Orthorhombic SnPbGe2 from first principles

SnPbGe2 was modelled from SnSiGe2 (Pmc21; itself made from SiGe by substitution) by replacing Si by Pb.

Method
Our DFT code relaxed the cell in PBEsol, with our DFT code's soft PAW datasets, plane waves to 420 eV, Gaussian smearing of 0.1 eV. A copy was also relaxed with the hybrid HSE06 (our DFT code), the machine-learned potential MACE-MPA-0 and r2SCAN (our DFT code).

Computing times, on virtual CPUs of a shared AMD EPYC server
Method | k-points | One run
PBEsol (our DFT code) | 9×5×5 | 66 s on 1 CPU
r2SCAN (our DFT code) | 9×5×5 | 1.7 min on 1 CPU
MGGAC (VASP) | 9×5×5 | not given
HSE06 (our DFT code) | 9×5×5 | 2.4 min on 8 CPUs
HISS (our DFT code) | 9×5×5 | 98 s on 8 CPUs
MACE-MPA-0 | n/a | under 1 s on 1 CPU
One run is the wall time to compute the 8-atom cell from scratch, at fixed geometry with those k-points, plus any analysis of its bands, orbitals and charges, which differs between methods.

HSE06 tends to make a metal's bands too wide and its moments too large, so a GGA is often nearer to measurement. The density of states is a broadened average over interpolated bands, and can be 20% or more from the value at the Fermi level itself.

Structure
Orthorhombic, Pmc21 (No. 26), with a = 4.375 Å, b = 7.599 Å, c = 7.214 Å
Pb 2b (1/2, 0.168, 0.626)
Ge 2b (1/2, 0.173, 0.005), 2a (0, 0.339, 0.494)
Sn 2a (0, 0.336, 0.125)

Properties
Formation energy (eV/atom): PBEsol gives 0.181, HSE06 gives 0.172, MACE-MPA-0 gives 0.133, r2SCAN gives 0.152
Volume per atom (Å³): PBEsol gives 29.98, HSE06 gives 30.16, MACE-MPA-0 gives 30.24, r2SCAN gives 30.25
Bulk modulus (GPa): PBEsol gives 47, MACE-MPA-0 gives 39, r2SCAN gives 48
Density of states at E_F (states/eV per atom): PBEsol gives 0.10, HSE06 gives 0.04, r2SCAN gives 0.07
Shear modulus (GPa): PBEsol gives 25, MACE-MPA-0 gives 17, r2SCAN gives 29
Debye temperature from elasticity (K): PBEsol gives 208, MACE-MPA-0 gives 175, r2SCAN gives 226
Highest phonon at Γ (cm⁻¹): PBEsol gives 220, HSE06 gives 232, MACE-MPA-0 gives 180, r2SCAN gives 226

It has no band gap in PBEsol. It has none in HSE06 either.

Stability
At 0 K, PBEsol finds no imaginary vibration at the zone centre. In PBEsol it is unstable against its elements.